Relaxed structures: Pb4SSe3

In Pb4SSe3, every Pb atom was replaced by Zn, Ge or Sn. Each began in the structure of Pb4SSe3, and the atoms and the lattice relaxed within its symmetry.

Pb4SSe3 (P4/mmm), relaxed in PBE (VASP):
{"group": "P4/mmm", "cell": {"a": 4.349, "c": 12.338}, "sites": [["Pb", "1c", 0.5, 0.5, 0], ["Pb", "1d", 0.5, 0.5, 0.5], ["Pb", "2g", 0, 0, 0.2553], ["S", "1b", 0, 0, 0.5], ["Se", "1a", 0, 0, 0], ["Se", "2h", 0.5, 0.5, 0.2514]]}

Zn4SSe3 (P4/mmm), unstable to distortion according to a learned potential, relaxed in PBEsol (GPAW):
{"group": "P4/mmm", "cell": {"a": 3.682, "c": 10.435}, "sites": [["S", "1b", 0, 0, 0.5], ["Se", "1a", 0, 0, 0], ["Se", "2h", 0.5, 0.5, 0.2536], ["Zn", "1c", 0.5, 0.5, 0], ["Zn", "1d", 0.5, 0.5, 0.5], ["Zn", "2g", 0, 0, 0.2604]]}

Zn4SSe3 (P4/mmm), unstable to distortion according to a learned potential, relaxed in PBE (VASP):
{"group": "P4/mmm", "cell": {"a": 3.751, "c": 10.65}, "sites": [["S", "1b", 0, 0, 0.5], ["Se", "1a", 0, 0, 0], ["Se", "2h", 0.5, 0.5, 0.2546], ["Zn", "1c", 0.5, 0.5, 0], ["Zn", "1d", 0.5, 0.5, 0.5], ["Zn", "2g", 0, 0, 0.2618]]}

Ge4SSe3 (P4/mmm), unstable to distortion according to a learned potential, relaxed in PBE (VASP):
{"group": "P4/mmm", "cell": {"a": 3.971, "c": 11.218}, "sites": [["Ge", "1c", 0.5, 0.5, 0], ["Ge", "1d", 0.5, 0.5, 0.5], ["Ge", "2g", 0, 0, 0.2566], ["S", "1b", 0, 0, 0.5], ["Se", "1a", 0, 0, 0], ["Se", "2h", 0.5, 0.5, 0.2517]]}

Sn4SSe3 (P4/mmm), unstable to distortion according to a learned potential, relaxed in PBE (VASP):
{"group": "P4/mmm", "cell": {"a": 4.232, "c": 12.022}, "sites": [["S", "1b", 0, 0, 0.5], ["Se", "1a", 0, 0, 0], ["Se", "2h", 0.5, 0.5, 0.2514], ["Sn", "1c", 0.5, 0.5, 0], ["Sn", "1d", 0.5, 0.5, 0.5], ["Sn", "2g", 0, 0, 0.2562]]}

Sn4SSe3 (P4/mmm), held on the lattice of Pb4SSe3, relaxed in PBE (VASP):
{"group": "P4/mmm", "cell": {"a": 4.349, "c": 12.338}, "sites": [["S", "1b", 0, 0, 0.5], ["Se", "1a", 0, 0, 0], ["Se", "2h", 0.5, 0.5, 0.2523], ["Sn", "1c", 0.5, 0.5, 0], ["Sn", "1d", 0.5, 0.5, 0.5], ["Sn", "2g", 0, 0, 0.2572]]}
